Crystal record: InMnH3 (R3m)

This crystal was derived from InMnF3 (R3m) by replacing F by H.

How was it computed?
Structure relaxed by PBEsol in the program GPAW.

Computing times, on virtual CPUs of a shared server
Method | k-points | One run
PBEsol (GPAW) | 9×9×9 | 73 s on 2 CPUs
HSEsol (VASP) | 5×5×5 | not given
One run is the wall time to compute the 5-atom cell from scratch, at fixed geometry with those k-points, plus any analysis of its bands, orbitals and charges, which differs between methods.

The density of states is a broadened average over interpolated bands, and can be 20% or more from the value at the Fermi level itself. The formation energy's elemental references include antiferromagnetic fcc Mn. Bulk InMnH3 was computed with parallel spins. At its relaxed geometry under PBEsol, the lower of two antiparallel starts ends about 50 meV per magnetic atom higher, and no other order was tried.

Where are the atoms?
data_InMnH3
_symmetry_space_group_name_H-M 'R3m'
_symmetry_Int_Tables_number 160
_cell_length_a 4.73
_cell_length_b 4.73
_cell_length_c 6.193
_cell_angle_alpha 90
_cell_angle_beta 90
_cell_angle_gamma 120
loop_
_atom_site_label
_atom_site_fract_x
_atom_site_fract_y
_atom_site_fract_z
H1 0.5188 0.0376 0.0188
Mn1 0 0 0.478
In1 0 0 0.0308

What does the calculation predict?
Property | PBEsol
Formation energy (eV/atom) | 0.197
Spin moment per atom (μB) | 0.20
Volume per atom (Å³) | 8.00
Density of states at E_F (states/eV per atom) | 0.26
Highest phonon at Γ (cm⁻¹) | 1277

It has no band gap in PBEsol, and the states at the Fermi level are mainly Mn d.

What is known of its stability?
At 0 K, PBEsol finds it unstable against strain. In PBEsol it is unstable against its elements.